Relaxed structures: PbTi2SnO6

In PbTi2SnO6, every Sn atom was replaced by Si, Zr, Nb or Hf. Each began in the structure of PbTi2SnO6, and the atoms and the lattice relaxed within its symmetry.

PbTi2SiO6 (P4/mmm), unstable to distortion according to a learned potential, relaxed in PBE:
{"group": "P4/mmm", "cell": {"a": 3.918, "c": 7.822}, "sites": [["O", "1c", 0.5, 0.5, 0], ["O", "1d", 0.5, 0.5, 0.5], ["O", "4i", 0, 0.5, 0.239], ["Pb", "1b", 0, 0, 0.5], ["Si", "1a", 0, 0, 0], ["Ti", "2h", 0.5, 0.5, 0.2427]]}

PbTi2SiO6 (P4/mmm), unstable to distortion according to a learned potential, relaxed in r2SCAN:
{"group": "P4/mmm", "cell": {"a": 3.893, "c": 7.769}, "sites": [["O", "1c", 0.5, 0.5, 0], ["O", "1d", 0.5, 0.5, 0.5], ["O", "4i", 0, 0.5, 0.2407], ["Pb", "1b", 0, 0, 0.5], ["Si", "1a", 0, 0, 0], ["Ti", "2h", 0.5, 0.5, 0.2435]]}

PbTi2NbO6 (P4/mmm), spin-polarized, unstable to distortion according to a learned potential, relaxed in r2SCAN:
{"group": "P4/mmm", "cell": {"a": 3.888, "c": 7.755}, "sites": [["Nb", "1a", 0, 0, 0], ["O", "1c", 0.5, 0.5, 0], ["O", "1d", 0.5, 0.5, 0.5], ["O", "4i", 0, 0.5, 0.2275], ["Pb", "1b", 0, 0, 0.5], ["Ti", "2h", 0.5, 0.5, 0.2416]]}

PbTi2HfO6 (P4/mmm), unstable to distortion according to a learned potential, relaxed in PBE:
{"group": "P4/mmm", "cell": {"a": 3.805, "c": 8.146}, "sites": [["Hf", "1a", 0, 0, 0], ["O", "1c", 0.5, 0.5, 0], ["O", "1d", 0.5, 0.5, 0.5], ["O", "4i", 0, 0.5, 0.183], ["Pb", "1b", 0, 0, 0.5], ["Ti", "2h", 0.5, 0.5, 0.2425]]}

PbTi2HfO6 (P4/mmm), unstable to distortion according to a learned potential, relaxed in r2SCAN:
{"group": "P4/mmm", "cell": {"a": 3.765, "c": 8.128}, "sites": [["Hf", "1a", 0, 0, 0], ["O", "1c", 0.5, 0.5, 0], ["O", "1d", 0.5, 0.5, 0.5], ["O", "4i", 0, 0.5, 0.1816], ["Pb", "1b", 0, 0, 0.5], ["Ti", "2h", 0.5, 0.5, 0.243]]}
